Computed properties of Mg2Cd2TeSe3 (R3m)

Mg2Cd2TeSe3 was derived from MgZnSe2 (R3m; itself made from ZnS by substitution) by replacing 25% of the Se by Te in an ordered pattern, then replacing Zn by Cd.

How was it computed?
PBEsol: plane-wave DFT (our DFT code), gave the structure
PBE0: hybrid DFT (VASP), at the PBEsol geometry
PET-OMat-S: machine-learned potential, relaxed for itself

Computing times, on virtual CPUs of a shared Intel Xeon (Granite Rapids) server
Method | k-points | One run
PBEsol (our DFT code) | 5×5×5 | 86 s on 1 CPU
PBE0 (VASP) | 3×3×3 | not given
PET-OMat-S | n/a | under 1 s on 1 CPU
One run is the wall time to compute the 8-atom cell from scratch, at fixed geometry with those k-points, plus any analysis of its bands, orbitals and charges, which differs between methods.

Spin-orbit coupling is left out of the properties listed below, though the crystal holds Te.

Where are the atoms?
The crystal is trigonal (R3m). Its primitive cell in extended XYZ format, in Å:
8
Lattice="-2.1688 0 3.7565 -2.1688 0 -3.7565 2.1688 -14.1099 1.2522" pbc="T T T"
Mg 0 -10.66 0
Mg -2.169 -3.353 1.252
Cd -2.169 -14.028 1.252
Cd 0 -7.224 2.504
Te -2.169 -4.429 -1.252
Se -2.169 -11.395 1.252
Se 0 -8.092 0
Se -2.169 -0.786 1.252

What does the calculation predict?
Property | PBEsol | PBE0 | PET-OMat-S
Band gap (eV) | 0.78 | 2.48 | n/a
Formation energy (eV/atom) | −0.790 | n/a | −0.845
Volume per atom (Å³) | 28.74 | n/a | 30.13
Bulk modulus (GPa) | 46 | n/a | 41
Harmonic-mean electron mass (m_e) | 0.108 | n/a | n/a
Harmonic-mean hole mass (m_e) | 0.38 | n/a | n/a
Shear modulus (GPa) | 14 | n/a | 15
Debye temperature from elasticity (K) | 193 | n/a | 195

In PBEsol the gap is direct; the valence edge is mainly Te p; the conduction edge is mainly Cd s and Se s.

What is known of its stability?
At 0 K, PBEsol finds no imaginary vibration at the zone centre.